Relaxed structures: W4Mo4Cr

Films of W4Mo4Cr were cut with (001), (010), (100) or (110) faces. Each has the bulk's composition, and bare surfaces. Indices refer to the conventional cell of the ordered crystal (Fmmm). The in-plane lattice was held at the bulk's, and all atoms relaxed.

W4Mo4Cr (Fmmm), relaxed in PBEsol:
{"group": "Fmmm", "cell": {"a": 4.406, "b": 9.334, "c": 13.214}, "sites": [["Cr", "4a", 0, 0, 0], ["Mo", "16m", 0, 0.166, 0.1648], ["W", "8h", 0, 0.1647, 0.5], ["W", "8i", 0, 0, 0.3336]]}

The (001) surface of W4Mo4Cr (Fmmm), 13.2 Å film, relaxed in r2SCAN:
18
Lattice="5.1894 -0.0066 0 -1.8849 4.0078 0 0 0 24.0159" pbc="T T F"
W 0 0 6.56
Mo 2.859 1.345 6.571
Mo 0.445 2.657 6.571
Cr -0.942 2.004 8.644
W 1.399 0.658 8.674
W 1.905 3.343 8.674
W 0 0 10.896
Mo 2.837 1.334 10.873
Mo 0.468 2.667 10.873
Mo 1.41 0.663 13.143
W -0.942 2.004 13.12
Mo 1.894 3.338 13.143
W 2.848 1.339 15.342
W 0.457 2.662 15.342
Cr 0 0 15.371
Mo 1.388 0.653 17.444
Mo 1.917 3.349 17.444
W -0.942 2.004 17.455

The (001) surface of W4Mo4Cr (Fmmm), 13.2 Å film, relaxed in PBEsol:
18
Lattice="5.1608 -0.0076 0 -1.8752 3.9874 0 0 0 24.0159" pbc="T T F"
W 0 0 6.588
Mo 2.847 1.339 6.607
Mo 0.438 2.641 6.607
W 1.393 0.655 8.695
Cr -0.938 1.994 8.66
W 1.893 3.325 8.695
W 0 0 10.902
Mo 2.821 1.327 10.88
Mo 0.465 2.653 10.88
Mo 1.402 0.66 13.136
W -0.938 1.994 13.114
Mo 1.883 3.32 13.136
W 2.83 1.331 15.321
W 0.455 2.649 15.321
Cr 0 0 15.356
Mo 1.376 0.647 17.409
W -0.938 1.994 17.428
Mo 1.91 3.333 17.409

The (010) surface of W4Mo4Cr (Fmmm), 9.3 Å film, relaxed in r2SCAN:
18
Lattice="7.0068 -0.0055 0 -1.3964 4.203 0 0 0 20.7781" pbc="T T F"
W 0 0 6.578
Mo 4.66 1.548 6.589
Mo 0.95 2.649 6.589
W 2.087 0.693 8.003
W 3.523 3.504 8.003
Cr -0.698 2.102 8.13
W 0 0 9.605
Mo 4.202 1.396 9.624
Mo 1.409 2.801 9.624
Mo 2.107 0.7 11.154
W -0.698 2.102 11.173
Mo 3.504 3.498 11.154
Cr 0 0 12.649
W 4.221 1.403 12.775
W 1.389 2.795 12.775
Mo 1.648 0.548 14.189
W -0.698 2.102 14.2
Mo 3.962 3.65 14.189

The (010) surface of W4Mo4Cr (Fmmm), 9.3 Å film, relaxed in PBEsol:
18
Lattice="6.9645 -0.0077 0 -1.3893 4.1816 0 0 0 20.7781" pbc="T T F"
W 0 0 6.595
Mo 4.622 1.536 6.614
Mo 0.954 2.638 6.614
W 2.086 0.693 8.016
W 3.49 3.481 8.016
Cr -0.695 2.091 8.143
W 0 0 9.606
Mo 4.177 1.388 9.63
Mo 1.398 2.786 9.63
Mo 2.092 0.695 11.148
Mo 3.483 3.479 11.148
W -0.695 2.091 11.172
Cr 0 0 12.636
W 4.184 1.39 12.762
W 1.391 2.784 12.762
Mo 1.648 0.548 14.164
W -0.695 2.091 14.183
Mo 3.927 3.626 14.164

The (100) surface of W4Mo4Cr (Fmmm), 8.8 Å film, relaxed in r2SCAN:
36
Lattice="8.1374 -0.0025 0 -2.7215 7.6688 0 0 0 19.5934" pbc="T T F"
Mo 3.592 1.321 6.513
Mo 0.045 3.827 6.513
Mo 5.371 3.839 6.513
Mo 1.824 6.345 6.513
W 0.887 1.255 6.569
W 6.321 1.281 6.552
W -0.905 6.385 6.552
W 4.529 6.411 6.569
Cr 2.708 3.833 6.683
Cr 0 0 8.682
Mo 2.694 0.002 8.671
Mo -0.899 2.54 8.671
W 1.812 2.564 8.703
W 4.516 2.556 8.684
W 0.9 5.11 8.684
W 3.604 5.102 8.703
Mo 6.315 5.126 8.671
Mo 2.721 7.665 8.671
W 0.896 1.269 10.89
Mo 3.607 1.293 10.923
W 6.33 1.275 10.91
Mo 0.013 3.831 10.923
Cr 2.708 3.833 10.912
Mo 5.402 3.835 10.923
W -0.914 6.392 10.91
Mo 1.809 6.373 10.923
W 4.52 6.398 10.89
Cr 0 0 12.911
W 4.525 2.55 13.041
W 1.821 2.578 13.024
W 0.891 5.117 13.041
W 3.595 5.089 13.024
Mo 2.663 0.006 13.08
Mo -0.884 2.512 13.08
Mo 6.3 5.154 13.08
Mo 2.753 7.66 13.08

The (100) surface of W4Mo4Cr (Fmmm), 8.8 Å film, relaxed in PBEsol:
36
Lattice="8.0889 -0.0004 0 -2.7033 7.6238 0 0 0 19.5934" pbc="T T F"
Mo 3.573 1.31 6.535
Mo 0.04 3.805 6.535
Mo 5.345 3.818 6.535
Mo 1.812 6.314 6.535
W 0.883 1.25 6.584
W 6.282 1.276 6.567
W -0.896 6.347 6.567
W 4.502 6.373 6.584
Cr 2.693 3.812 6.702
Cr 0 0 8.697
Mo 2.678 0.003 8.681
Mo -0.892 2.525 8.681
W 1.8 2.549 8.709
W 4.491 2.541 8.692
W 0.895 5.082 8.692
W 3.585 5.075 8.709
Mo 6.278 5.098 8.681
Mo 2.707 7.62 8.681
W 0.892 1.263 10.885
Mo 3.585 1.286 10.912
W 6.291 1.27 10.901
Mo 0.014 3.809 10.912
Cr 2.693 3.812 10.896
Mo 5.371 3.815 10.912
Mo 1.801 6.337 10.912
W -0.905 6.353 10.901
W 4.493 6.36 10.885
Cr 0 0 12.892
W 4.5 2.535 13.026
W 1.81 2.561 13.01
W 0.885 5.088 13.026
W 3.576 5.062 13.01
Mo 2.653 0.006 13.058
Mo -0.88 2.502 13.058
Mo 6.266 5.121 13.058
Mo 2.733 7.617 13.058

The (110) surface of W4Mo4Cr (Fmmm), 8.0 Å film, relaxed in r2SCAN:
36
Lattice="5.1894 0 0 0 13.2953 0 0 0 20.2879" pbc="T T F"
W 2.987 0 6.735
Mo 2.974 4.636 6.696
Mo 2.974 8.66 6.696
W 4.251 2.287 7.238
W 4.251 11.008 7.238
Cr 4.21 6.648 7.444
W 0.507 0 7.789
Mo 0.516 4.475 7.844
Mo 0.516 8.821 7.844
Mo 1.884 2.237 8.346
Mo 1.884 11.058 8.346
W 1.859 6.648 8.471
Cr 3.336 0 9.025
W 3.327 4.453 9.182
W 3.327 8.842 9.182
Mo 4.689 2.197 9.757
Mo 4.689 11.099 9.757
W 4.697 6.648 9.893
W 0.983 0 10.395
Mo 0.99 4.451 10.531
Mo 0.99 8.844 10.531
W 2.352 2.194 11.106
W 2.352 11.101 11.106
Cr 2.343 6.648 11.263
W 3.82 0 11.817
Mo 3.795 4.411 11.942
Mo 3.795 8.885 11.942
Mo 5.164 2.173 12.444
Mo 5.164 11.122 12.444
W 5.172 6.648 12.499
Cr 1.469 0 12.844
W 1.428 4.36 13.05
W 1.428 8.935 13.05
Mo 2.705 2.012 13.592
W 2.692 6.648 13.553
Mo 2.705 11.283 13.592

The (110) surface of W4Mo4Cr (Fmmm), 8.0 Å film, relaxed in PBEsol:
36
Lattice="5.1608 0 0 0 13.2136 0 0 0 20.2879" pbc="T T F"
Mo 2.959 4.597 6.716
Mo 2.959 8.616 6.716
W 2.969 0 6.755
W 4.229 2.283 7.249
W 4.229 10.931 7.249
Cr 4.185 6.607 7.469
W 0.502 0 7.792
Mo 0.516 4.449 7.852
Mo 0.516 8.764 7.852
Mo 1.873 2.226 8.35
Mo 1.873 10.988 8.35
W 1.852 6.607 8.489
Cr 3.313 0 9.035
W 3.309 4.425 9.199
W 3.309 8.789 9.199
Mo 4.668 2.186 9.761
Mo 4.668 11.028 9.761
W 4.678 6.607 9.901
W 0.97 0 10.387
Mo 0.98 4.421 10.527
Mo 0.98 8.792 10.527
W 2.339 2.182 11.089
W 2.339 11.032 11.089
Cr 2.335 6.607 11.252
W 3.796 0 11.799
Mo 3.775 4.381 11.937
Mo 3.775 8.832 11.937
Mo 5.132 2.158 12.436
Mo 5.132 11.056 12.436
W 5.146 6.607 12.496
Cr 1.463 0 12.819
W 1.419 4.324 13.039
W 1.419 8.89 13.039
W 2.679 6.607 13.533
Mo 2.689 2.01 13.572
Mo 2.689 11.204 13.572
